Computed properties of Ba2HgZnO4 (P2)

The starting structure is that of BaZnO2 (P3_121), with half of the Zn replaced by Hg in one ordered arrangement.

Method
VASP relaxed the cell in PBE, with PBE PAW potentials (O, Zn, Ba_sv, Hg), a 520 eV cutoff, Gaussian smearing of 0.02 eV. That geometry also served for the hybrid HSE06@PBE (GPAW). A copy was also relaxed with the machine-learned potential MACE-MPA-0.

Computing times, on virtual CPUs of a shared server
Method | k-points | One run
PBE (VASP) | 3×4×2 | not given
HSE06@PBE (GPAW) | 2×2×1 | 3.8 min on 8 CPUs
MACE-MPA-0 | n/a | under 1 s on 1 CPU
One run is the wall time to compute the 24-atom cell from scratch, at fixed geometry with those k-points, plus any analysis of its bands, orbitals and charges, which differs between methods.

Spin-orbit coupling is left out of the properties listed below, though the crystal holds Hg.

Structure
data_Ba2HgZnO4
_symmetry_space_group_name_H-M 'P2'
_symmetry_Int_Tables_number 3
_cell_length_a 7.236
_cell_length_b 6.038
_cell_length_c 10.475
_cell_angle_alpha 90
_cell_angle_beta 90.2
_cell_angle_gamma 90
loop_
_atom_site_label
_atom_site_fract_x
_atom_site_fract_y
_atom_site_fract_z
O1 0.7891 0.3983 0.0458
O2 0.4223 0.3974 0.2918
O3 0.1084 0.7361 0.155
O4 0.1333 0.231 0.6701
O5 0.5328 0.8738 0.2212
O6 0.2196 0.8543 0.4401
Zn1 0 0.6238 0
Zn2 0.3136 0.6868 0.2997
Ba1 0.1705 0.6798 0.6676
Ba2 0.5 0.6542 0
Ba3 0.157 0.1775 0.1794
Ba4 0.5 0.142 0.5
Hg1 0.6486 0.1655 0.1548
Hg2 0 0.1789 0.5

Properties
Property | PBE | HSE06@PBE | MACE-MPA-0
Band gap (eV) | 1.64 | 2.90 | n/a
Formation energy (eV/atom) | −1.723 | n/a | −1.838
Volume per atom (Å³) | 19.07 | n/a | 19.30
Bulk modulus (GPa) | n/a | n/a | 64

In PBE the gap is indirect; the valence edge is mainly O p.

Stability
At 0 K, MACE-MPA-0 finds no imaginary vibration in a supercell of 48 atoms.